Relaxed structures: Zr2CO

Films of Zr2CO with (10-10) faces were cut to different thicknesses. Each has the bulk's composition, and bare surfaces. Indices refer to the conventional cell of the ordered crystal (R-3m). On the cubic axes of the simpler crystal in which C and O aren't told apart, (10-10) is of the type {211}. The in-plane lattice was held at the bulk's, and all atoms relaxed.

The (10-10) surface of Zr2CO (R-3m), 3.8 Å film, relaxed in PBE (Quantum ESPRESSO):
16
Lattice="16.334 0 0 0 3.2865 0 0 0 15.847" pbc="T T F"
O 10.865 0 6.143
Zr 9.396 1.643 6.128
O 5.737 1.643 6.919
Zr 12.547 1.643 7.097
Zr 0.713 1.643 7.37
C 14.763 1.643 7.359
Zr 6.893 0 7.649
C 2.342 0 7.741
C 8.548 1.643 8.106
Zr 3.996 1.643 8.198
Zr 10.176 0 8.477
C 12.461 0 8.488
Zr 14.676 0 8.75
O 5.152 0 8.928
Zr 1.494 0 9.719
O 0.024 1.643 9.704

The (10-10) surface of Zr2CO (R-3m), 4.7 Å film, relaxed in PBE (Quantum ESPRESSO):
20
Lattice="16.334 0 0 0 3.2865 0 0 0 16.796" pbc="T T F"
O 6.129 1.643 6.147
Zr 1.086 1.643 6.707
Zr 7.243 0 6.938
C 2.558 0 7.05
Zr 10.244 1.643 7.202
Zr 4.186 1.643 7.303
C 12.615 1.643 7.291
Zr 13.955 0 7.415
O 5.631 0 8.269
O 0 1.643 8.398
C 8.167 1.643 8.398
O 10.704 0 8.527
Zr 2.379 0 9.381
C 3.719 1.643 9.505
Zr 12.148 1.643 9.493
Zr 6.09 1.643 9.594
C 13.776 0 9.746
Zr 9.091 0 9.858
Zr 15.248 1.643 10.089
O 10.205 1.643 10.649

The (10-10) surface of Zr2CO (R-3m), 5.7 Å film, relaxed in PBE (Quantum ESPRESSO):
24
Lattice="16.334 0 0 0 3.2865 0 0 0 17.745" pbc="T T F"
C 13.664 1.643 6.611
Zr 1.329 1.643 6.717
Zr 9.43 1.643 6.768
O 5.67 1.643 6.881
Zr 14.775 0 7.278
C 2.625 0 7.425
Zr 6.779 0 7.514
O 10.785 0 7.52
Zr 12.275 1.643 8.149
Zr 3.98 1.643 8.256
O 0.029 1.643 8.388
C 8.205 1.643 8.493
C 13.574 0 9.252
O 5.416 0 9.357
Zr 1.465 0 9.489
Zr 9.503 0 9.596
O 10.994 1.643 10.225
Zr 15 1.643 10.231
C 2.82 1.643 10.32
Zr 7.004 1.643 10.467
O 16.109 0 10.864
Zr 4.116 0 11.028
Zr 12.349 0 10.977
C 8.115 0 11.134
